Relaxed structures: ZrMnO4

Hydrostatic pressure was applied to ZrMnO4. The atoms and the lattice relaxed at each pressure.

ZrMnO4 (P21/c), at 1.5 GPa, spin-polarized, relaxed in r2SCAN (VASP):
{"group": "P2_1/c", "cell": {"a": 5.488, "b": 4.665, "c": 5.486, "beta": 111.58}, "sites": [["Mn", "2a", 0, 0, 0], ["O", "4e", 0.1333, 0.2103, 0.3272], ["O", "4e", 0.3319, 0.6648, 0.625], ["Zr", "2d", 0.5, 0, 0.5]]}

ZrMnO4 (P21/c), at 1.5 GPa, spin-polarized, relaxed in PBEsol (VASP):
{"group": "P2_1/c", "cell": {"a": 5.468, "b": 4.657, "c": 5.454, "beta": 111.76}, "sites": [["Mn", "2a", 0, 0, 0], ["O", "4e", 0.1318, 0.2086, 0.328], ["O", "4e", 0.3322, 0.6642, 0.6234], ["Zr", "2d", 0.5, 0, 0.5]]}

ZrMnO4 (P21/c), at 3 GPa, spin-polarized, relaxed in r2SCAN (VASP):
{"group": "P2_1/c", "cell": {"a": 5.473, "b": 4.656, "c": 5.47, "beta": 111.45}, "sites": [["Mn", "2a", 0, 0, 0], ["O", "4e", 0.1328, 0.2101, 0.3272], ["O", "4e", 0.3323, 0.664, 0.6243], ["Zr", "2d", 0.5, 0, 0.5]]}

ZrMnO4 (P21/c), at 3 GPa, spin-polarized, relaxed in PBEsol (VASP):
{"group": "P2_1/c", "cell": {"a": 5.451, "b": 4.649, "c": 5.437, "beta": 111.61}, "sites": [["Mn", "2a", 0, 0, 0], ["O", "4e", 0.131, 0.2079, 0.3283], ["O", "4e", 0.3329, 0.6628, 0.6225], ["Zr", "2d", 0.5, 0, 0.5]]}

ZrMnO4 (P21/c), at 6 GPa, spin-polarized, relaxed in r2SCAN (VASP):
{"group": "P2_1/c", "cell": {"a": 5.442, "b": 4.64, "c": 5.439, "beta": 111.2}, "sites": [["Mn", "2a", 0, 0, 0], ["O", "4e", 0.1317, 0.209, 0.3275], ["O", "4e", 0.3333, 0.6618, 0.6229], ["Zr", "2d", 0.5, 0, 0.5]]}

ZrMnO4 (P21/c), at 6 GPa, spin-polarized, relaxed in PBEsol (VASP):
{"group": "P2_1/c", "cell": {"a": 5.415, "b": 4.636, "c": 5.4, "beta": 111.31}, "sites": [["Mn", "2a", 0, 0, 0], ["O", "4e", 0.1291, 0.2055, 0.3293], ["O", "4e", 0.3347, 0.6594, 0.6204], ["Zr", "2d", 0.5, 0, 0.5]]}
